Relaxed structures: Zr3Ir2PdAl3

In Zr3Ir2PdAl3, a fraction x of the Ir atoms was replaced by Ni. Every composition used one cell of 9 atoms with 2 of these sites, and the atoms and the lattice relaxed.

Zr3Ir2PdAl3 (P-62m), relaxed in r2SCAN (VASP):
{"group": "P-62m", "cell": {"a": 7.197, "c": 3.494}, "sites": [["Al", "3g", 0, 0.7402, 0.5], ["Ir", "2d", "1/3", "2/3", 0.5], ["Pd", "1a", 0, 0, 0], ["Zr", "3f", 0, 0.4084, 0]]}

Zr3Ir2PdAl3 (P-62m), relaxed in PBEsol (VASP):
{"group": "P-62m", "cell": {"a": 7.17, "c": 3.459}, "sites": [["Al", "3g", 0, 0.7389, 0.5], ["Ir", "2d", "1/3", "2/3", 0.5], ["Pd", "1a", 0, 0, 0], ["Zr", "3f", 0, 0.407, 0]]}

Zr3Ir2PdAl3 (P-62m), relaxed in LDA (GPAW):
{"group": "P-62m", "cell": {"a": 7.106, "c": 3.436}, "sites": [["Al", "3g", 0, 0.7392, 0.5], ["Ir", "2d", "1/3", "2/3", 0.5], ["Pd", "1a", 0, 0, 0], ["Zr", "3f", 0, 0.4072, 0]]}

Zr3Ir2PdAl3 (P-62m), relaxed in LAK (VASP):
{"group": "P-62m", "cell": {"a": 7.256, "c": 3.525}, "sites": [["Al", "3g", 0, 0.7392, 0.5], ["Ir", "2d", "1/3", "2/3", 0.5], ["Pd", "1a", 0, 0, 0], ["Zr", "3f", 0, 0.4087, 0]]}

Zr3NiIrPdAl3 (P-6), relaxed in PBEsol (VASP):
{"group": "P-6", "cell": {"a": 7.073, "c": 3.465}, "sites": [["Al", "3k", 0.4035, 0.33, 0.5], ["Ir", "1d", "1/3", "2/3", 0.5], ["Ni", "1b", 0, 0, 0.5], ["Pd", "1e", "2/3", "1/3", 0], ["Zr", "3j", 0.0743, 0.3292, 0]]}

Zr3NiIrPdAl3 (P-6), relaxed in LDA (GPAW):
{"group": "P-6", "cell": {"a": 7.002, "c": 3.445}, "sites": [["Al", "3k", 0.4032, 0.3295, 0.5], ["Ir", "1d", "1/3", "2/3", 0.5], ["Ni", "1b", 0, 0, 0.5], ["Pd", "1e", "2/3", "1/3", 0], ["Zr", "3j", 0.0746, 0.3289, 0]]}

Zr3NiIrPdAl3 (P-6), relaxed in LAK (VASP):
{"group": "P-6", "cell": {"a": 7.186, "c": 3.517}, "sites": [["Al", "3k", 0.4046, 0.3311, 0.5], ["Ir", "1d", "1/3", "2/3", 0.5], ["Ni", "1b", 0, 0, 0.5], ["Pd", "1e", "2/3", "1/3", 0], ["Zr", "3j", 0.0753, 0.3298, 0]]}

Zr3Ni2PdAl3 (P-62m), relaxed in PBEsol (VASP):
{"group": "P-62m", "cell": {"a": 6.934, "c": 3.507}, "sites": [["Al", "3g", 0, 0.7376, 0.5], ["Ni", "2d", "1/3", "2/3", 0.5], ["Pd", "1a", 0, 0, 0], ["Zr", "3f", 0, 0.4116, 0]]}

Zr3Ni2PdAl3 (P-62m), relaxed in LAK (VASP):
{"group": "P-62m", "cell": {"a": 7.084, "c": 3.536}, "sites": [["Al", "3g", 0, 0.7378, 0.5], ["Ni", "2d", "1/3", "2/3", 0.5], ["Pd", "1a", 0, 0, 0], ["Zr", "3f", 0, 0.4108, 0]]}
